Relaxed structures: DyMn2Ge2

Films of DyMn2Ge2 with (100) faces were cut to different thicknesses. Each has the bulk's composition, and bare surfaces. The in-plane lattice was held at the bulk's, and all atoms relaxed.

DyMn2Ge2 (I4/mmm), spin-polarized, relaxed in PBEsol (our DFT code):
{"group": "I4/mmm", "cell": {"a": 3.904, "c": 10.593}, "sites": [["Dy", "2a", 0, 0, 0], ["Ge", "4e", 0, 0, 0.3797], ["Mn", "4d", 0, 0.5, 0.25]]}

DyMn2Ge2 (I4/mmm), spin-polarized, relaxed in r2SCAN (VASP) (doubtful):
{"group": "I4/mmm", "cell": {"a": 4.105, "c": 11.019}, "sites": [["Dy", "2a", 0, 0, 0], ["Ge", "4e", 0, 0, 0.3867], ["Mn", "4d", 0, 0.5, 0.25]]}

The (100) surface of DyMn2Ge2 (I4/mmm), 3.9 Å film, spin-polarized, relaxed in PBEsol (our DFT code):
10
Lattice="3.9036 0 0 0 10.5927 0 0 0 14.9529" pbc="T T F"
Ge 1.952 1.355 6.168
Ge 1.952 9.238 6.168
Mn 0 2.647 6.613
Mn 0 7.946 6.613
Dy 1.952 5.296 7.035
Dy 0 0 7.918
Mn 1.952 2.65 8.34
Mn 1.952 7.943 8.34
Ge 0 3.941 8.785
Ge 0 6.651 8.785

The (100) surface of DyMn2Ge2 (I4/mmm), 7.8 Å film, spin-polarized, relaxed in PBEsol (our DFT code):
20
Lattice="3.9036 0 0 0 10.5927 0 0 0 18.8588" pbc="T T F"
Ge 1.952 1.315 6.363
Ge 1.952 9.277 6.363
Mn 0 2.637 6.674
Dy 1.952 5.296 6.674
Mn 0 7.956 6.674
Dy 0 0 8.266
Mn 1.952 2.688 8.415
Mn 1.952 7.905 8.415
Ge 0 4.055 8.602
Ge 0 6.538 8.602
Ge 1.952 1.242 10.257
Ge 1.952 9.351 10.257
Mn 0 2.608 10.444
Mn 0 7.984 10.444
Dy 1.952 5.296 10.593
Dy 0 0 12.185
Mn 1.952 2.66 12.185
Mn 1.952 7.933 12.185
Ge 0 3.981 12.496
Ge 0 6.612 12.496
